Relaxed structures: Ni2P

One point defect at a time was put into Ni2P: Ni vacancy (11-fold site); P-on-Ni antisite (11-fold site); Ni vacancy (4-fold site). The perfect cell has 27 atoms. Its lattice was held, and the atoms relaxed.

Ni2P (P31m), relaxed in PBE (VASP):
{"group": "P31m", "cell": {"a": 5.881, "c": 3.364}, "sites": [["Ni", "3c", 0, 0.3988, 0.5], ["Ni", "3c", 0, 0.7401, 0.9999], ["P", "1a", 0, 0, 0.5], ["P", "2b", "1/3", "2/3", 0.0001]]}

A neutral Ni vacancy (11-fold site) in Ni2P (P31m), 27-atom cell, relaxed in PBE (VASP):
26
Lattice="5.8815 0 3.3637 -2.9407 5.0935 3.3637 -2.9407 -5.0935 3.3637" pbc="T T T"
P 0.067 0 1.674
Ni -0.76 -1.312 3.342
Ni -0.76 1.312 3.342
P -2.935 -1.704 3.369
P 2.932 -1.697 3.379
Ni 1.525 0 3.414
P -2.935 1.704 3.369
P 2.932 1.697 3.379
Ni -1.71 -3.085 5.036
Ni 3.54 0 5.02
Ni -1.71 3.085 5.036
Ni 1.133 -2.087 5.06
Ni -2.328 0 5.058
P -0.004 0 5.057
Ni 1.133 2.087 5.06
Ni 2.183 -3.781 6.742
P -2.947 -1.707 6.705
Ni -0.768 -1.311 6.739
Ni -4.343 0 6.666
Ni 1.545 0 6.739
Ni -0.768 1.311 6.739
P -2.947 1.707 6.705
Ni 2.183 3.781 6.742
Ni 1.129 -2.053 8.407
P -0.054 0 8.41
Ni 1.129 2.053 8.407

A neutral P-on-Ni antisite (11-fold site) in Ni2P (P31m), 27-atom cell, relaxed in PBE (VASP):
27
Lattice="5.8815 0 3.3637 -2.9407 5.0935 3.3637 -2.9407 -5.0935 3.3637" pbc="T T T"
P 0.04 0 1.681
P -0.039 -3.346 3.32
Ni -0.793 -1.295 3.344
Ni -0.793 1.295 3.344
P -0.039 3.346 3.32
P 2.874 -1.708 3.452
Ni 1.461 0 3.481
P 2.874 1.708 3.452
Ni -2.389 0 5.03
Ni 3.553 0 5.017
Ni -1.795 -3.037 5.051
Ni 1.039 -2.084 5.082
P -0.1 0 5.071
Ni 1.039 2.084 5.082
Ni -1.795 3.037 5.051
Ni 1.57 0 6.594
Ni 2.165 -3.801 6.669
P 2.938 -1.725 6.664
P 2.938 1.725 6.664
Ni 2.165 3.801 6.669
Ni -0.797 -1.295 6.814
Ni -4.319 0 6.778
Ni -0.797 1.295 6.814
Ni 1.228 -2.061 8.364
P -2.001 0 8.438
P 0.307 0 8.391
Ni 1.228 2.061 8.364

A neutral Ni vacancy (4-fold site) in Ni2P (P31m), 27-atom cell, relaxed in PBE (VASP):
26
Lattice="5.8815 0 3.3637 -2.9407 5.0935 3.3637 -2.9407 -5.0935 3.3637" pbc="T T T"
P -0.015 -0.026 1.715
P -0.035 -3.302 3.374
P -2.842 -1.682 3.374
Ni 1.518 -0.004 3.365
Ni -0.763 1.313 3.365
P 2.953 1.7 3.375
P -0.004 3.407 3.375
Ni -1.731 -2.998 5.008
Ni 1.03 -2.074 5.013
Ni -2.311 -0.145 5.013
P -0.024 -0.042 5.011
Ni 1.172 2.03 5.045
Ni 3.574 -0.127 5.079
Ni -1.897 3.032 5.079
Ni 2.197 -3.741 6.744
Ni -4.338 0.032 6.744
Ni 1.539 -0.002 6.708
Ni -0.771 1.331 6.708
P 2.946 1.694 6.71
P -0.006 3.398 6.71
Ni 2.189 3.792 6.707
Ni -0.758 -1.313 6.75
Ni 1.177 -2.011 8.406
Ni -2.33 0.014 8.406
P 0.025 0.044 8.406
Ni 1.212 2.1 8.447
